Crystal record: TiTaAlN (P-6m2)

The starting structure is a calculated one from the Open Quantum Materials Database.

How was it computed?
The geometry is from r2SCAN (our DFT code, 500 eV cutoff) under symmetry constraints. Single-point runs followed with the hybrid HSE06 (our DFT code) and the hybrid HSE12s+SOC (our DFT code). Values from PBEsol (our DFT code) follow a separate relaxation.

Computing times, on virtual CPUs of a shared AMD EPYC server
Method | k-points | One run
r2SCAN (our DFT code) | 14×14×3 | 48 s on 1 CPU
r2SCAN (VASP) | 14×14×3 | not given
PBEsol (our DFT code) | 14×14×3 | 24 s on 1 CPU
r2SCAN+SOC (our DFT code) | 14×14×3 | 1.7 min on 1 CPU
HSE06 (our DFT code) | 13×13×3 | 54 s on 6 CPUs
HSE12s+SOC (our DFT code) | 13×13×3 | 2.8 min on 16 CPUs
One run is the wall time to compute the 8-atom cell from scratch, at fixed geometry with those k-points, plus any analysis of its bands, orbitals and charges, which differs between methods.

HSE06 tends to make a metal's bands too wide and its moments too large, so a GGA is often nearer to measurement. HSE12s+SOC tends to make a metal's bands too wide and its moments too large, so a GGA is often nearer to measurement. HSE12s is a refit of the screened hybrid HSE06, with more exact exchange of half the range. The density of states is a broadened average over interpolated bands, and can be 20% or more from the value at the Fermi level itself.

What does the calculation predict?
Property | Method and value
Formation energy (eV/atom) | r2SCAN gives −1.044, PBEsol gives −1.046
Volume per atom (Å³) | r2SCAN gives 13.43, PBEsol gives 13.27
Bulk modulus (GPa) | PBEsol gives 191
Density of states at E_F (states/eV per atom) | r2SCAN gives 0.39, HSE06 gives 0.32, PBEsol gives 0.42, HSE12s+SOC gives 0.31
Shear modulus (GPa) | PBEsol gives 118
Debye temperature from elasticity (K) | PBEsol gives 521
Highest phonon at Γ (cm⁻¹) | PBEsol gives 593

It has no band gap in r2SCAN, and the states at the Fermi level are mainly Ti d and Ta d. It has none in HSE06 or HSE12s+SOC either.

What is known of its stability?
At 0 K, PBEsol finds no imaginary vibration at the zone centre.

Where are the atoms?
data_TiTaAlN
_symmetry_space_group_name_H-M 'P-6m2'
_symmetry_Int_Tables_number 187
_cell_length_a 2.987
_cell_length_b 2.987
_cell_length_c 13.906
_cell_angle_alpha 90
_cell_angle_beta 90
_cell_angle_gamma 120
loop_
_atom_site_label
_atom_site_fract_x
_atom_site_fract_y
_atom_site_fract_z
N1 0.3333 0.6667 0.2574
Al1 0.6667 0.3333 0
Al2 0 0 0.5
Ti1 0.6667 0.3333 0.3402
Ta1 0 0 0.1619